GaAl3Se6 (R-3)

This crystal was modelled from GaAl3O6 (R-3; itself made from Al2O3 by substitution) by replacing O by Se.

Method
We optimised the atoms and lattice with plane-wave PBEsol in Quantum ESPRESSO, keeping the symmetry. We then ran the hybrid HSE06@PBE (GPAW) and r2SCAN (VASP) on the result. For comparison we relaxed it with the machine-learned potential SevenNet-l3i5.

Computing times, on virtual CPUs of a shared server
Method | k-points | One run
PBEsol (Quantum ESPRESSO) | 5×5×5 | 4.1 min on 2 CPUs
r2SCAN (VASP) | 5×5×5 | not given
HSE06@PBE (GPAW) | 3×3×3 | not given
SevenNet-l3i5 | n/a | under 1 s on 1 CPU
One run is the wall time to compute the 10-atom cell from scratch, at fixed geometry with those k-points, plus any analysis of its bands, orbitals and charges, which differs between methods.

The HSE06@PBE k-mesh misses a band edge, which was reached by a step of 0.26 eV along the PBEsol bands.

Structure
data_GaAl3Se6
_symmetry_space_group_name_H-M 'R-3'
_symmetry_Int_Tables_number 148
_cell_length_a 6.346
_cell_length_b 6.346
_cell_length_c 18.232
_cell_angle_alpha 90
_cell_angle_beta 90
_cell_angle_gamma 120
loop_
_atom_site_label
_atom_site_fract_x
_atom_site_fract_y
_atom_site_fract_z
Se1 0.0171 0.3402 0.078
Al1 0 0 0
Al2 0 0 0.3248
Ga1 0 0 0.5

Al has 6 Se at 2.54 to 2.58 Å; Ga has 6 Se at 2.60 Å.

Properties
Property | Method and value
Band gap (eV) | PBEsol gives 0.12, HSE06@PBE gives 0.82, r2SCAN gives 0.55
Formation energy (eV/atom) | PBEsol gives −0.696, SevenNet-l3i5 gives −0.677
Volume per atom (Å³) | PBEsol gives 21.19, SevenNet-l3i5 gives 22.18
Bulk modulus (GPa) | SevenNet-l3i5 gives 51

Stability
At 0 K, SevenNet-l3i5 finds no imaginary vibration in a supercell of 80 atoms.